Relaxed structures: RuZrNbN2

In RuZrNbN2, every Nb atom was replaced by V, Ta or W. Each began in the structure of RuZrNbN2, and the atoms and the lattice relaxed within its symmetry.

RuZrNbN2 (R3m), relaxed in SG4 (VASP):
{"group": "R3m", "cell": {"a": 3.109, "c": 21.762}, "sites": [["N", "3a", 0, 0, 0.3925], ["N", "3a", 0, 0, 0.6003], ["Nb", "3a", 0, 0, 0.7827], ["Ru", "3a", 0, 0, 0.2268], ["Zr", "3a", 0, 0, 0.9979]]}

RuZrVN2 (R3m), spin-polarized, relaxed in PBEsol (VASP):
{"group": "R3m", "cell": {"a": 3.05, "c": 21.111}, "sites": [["N", "3a", 0, 0, 0.401], ["N", "3a", 0, 0, 0.6006], ["Ru", "3a", 0, 0, 0.7792], ["V", "3a", 0, 0, 0.22], ["Zr", "3a", 0, 0, 0.9992]]}

RuZrTaN2 (R3m), relaxed in PBEsol (VASP):
{"group": "R3m", "cell": {"a": 3.106, "c": 21.73}, "sites": [["N", "3a", 0, 0, 0.3936], ["N", "3a", 0, 0, 0.5999], ["Ru", "3a", 0, 0, 0.2254], ["Ta", "3a", 0, 0, 0.7832], ["Zr", "3a", 0, 0, 0.9978]]}

RuZrWN2 (R3m), relaxed in PBEsol (VASP):
{"group": "R3m", "cell": {"a": 3.089, "c": 21.467}, "sites": [["N", "3a", 0, 0, 0.4004], ["N", "3a", 0, 0, 0.6054], ["Ru", "3a", 0, 0, 0.7741], ["W", "3a", 0, 0, 0.2179], ["Zr", "3a", 0, 0, 0.0022]]}

RuZrWN2 (R3m), relaxed in SG4 (VASP):
{"group": "R3m", "cell": {"a": 3.086, "c": 21.458}, "sites": [["N", "3a", 0, 0, 0.3945], ["N", "3a", 0, 0, 0.5997], ["Ru", "3a", 0, 0, 0.2259], ["W", "3a", 0, 0, 0.782], ["Zr", "3a", 0, 0, 0.9978]]}

RuZrVN2 (R3m), held on the lattice of RuZrNbN2, spin-polarized, relaxed in r2SCAN (VASP):
{"group": "R3m", "cell": {"a": 3.134, "c": 21.983}, "sites": [["N", "3a", 0, 0, 0.4002], ["N", "3a", 0, 0, 0.6046], ["Ru", "3a", 0, 0, 0.7724], ["V", "3a", 0, 0, 0.2211], ["Zr", "3a", 0, 0, 0.0017]]}

RuZrVN2 (R3m), held on the lattice of RuZrNbN2, spin-polarized, relaxed in PBEsol (VASP):
{"group": "R3m", "cell": {"a": 3.113, "c": 21.767}, "sites": [["N", "3a", 0, 0, 0.401], ["N", "3a", 0, 0, 0.6023], ["Ru", "3a", 0, 0, 0.775], ["V", "3a", 0, 0, 0.2215], ["Zr", "3a", 0, 0, 0.0002]]}
